Orthorhombic CdSn7O8 from first principles

The starting structure is that of SnO (P4/nmm), with 1/8 of the Sn replaced by Cd in one ordered arrangement.

How was it computed?
r2SCAN+D3(BJ): meta-GGA DFT (our DFT code), gave the structure
rVV10: plane-wave DFT (our DFT code), relaxed for itself

Computing times, on virtual CPUs of a shared AMD EPYC server
Method | k-points | One run
r2SCAN+D3(BJ) (our DFT code) | 7×4×4 | 2.5 min on 1 CPU
r2SCAN+D3(BJ) (VASP) | 7×4×4 | not given
rVV10 (our DFT code) | 7×4×4 | 95 s on 1 CPU
r2SCAN (our DFT code) | 7×4×4 | 1.8 min on 1 CPU
TASK (VASP) | 7×4×4 | not given
HSE06+D3(BJ) (VASP) | 3×2×2 | not given
One run is the wall time to compute the 16-atom cell from scratch, at fixed geometry with those k-points, plus any analysis of its bands, orbitals and charges, which differs between methods. Semilocal runs correct the energies, forces and stresses of HSE06+D3(BJ) (VASP) for a coarse k-mesh, and a single run's time leaves them out.

Where are the atoms?
The crystal is orthorhombic (Amm2). Its primitive cell in extended XYZ format, in Å:
16
Lattice="3.7747 0 0 0 3.8161 9.491 0 -3.8161 9.491" pbc="T T T"
O 1.887 -1.812 9.509
O 0 0 18.911
O 1.887 1.812 9.509
O 0 0 9.55
O 1.887 1.896 4.719
O 0 0 4.782
O 1.887 -1.896 4.719
O 0 0 14.138
Cd 1.887 0 1.084
Sn 0 -1.919 8.41
Sn 1.887 0 15.348
Sn 0 1.919 8.41
Sn 1.887 0 5.948
Sn 0 -1.943 13.089
Sn 0 1.943 13.089
Sn 1.887 0 10.64

Cd has 4 O at 2.21 to 2.27 Å; Sn has 4 O at 2.14 to 2.26 Å.

What does the calculation predict?
Property | r2SCAN+D3(BJ) | rVV10
Formation energy (eV/atom) | −1.344 | −1.366
Bulk modulus (GPa) | n/a | 37
Shear modulus (GPa) | n/a | 15

What is known of its stability?
At 0 K, rVV10 finds no imaginary vibration at the zone centre.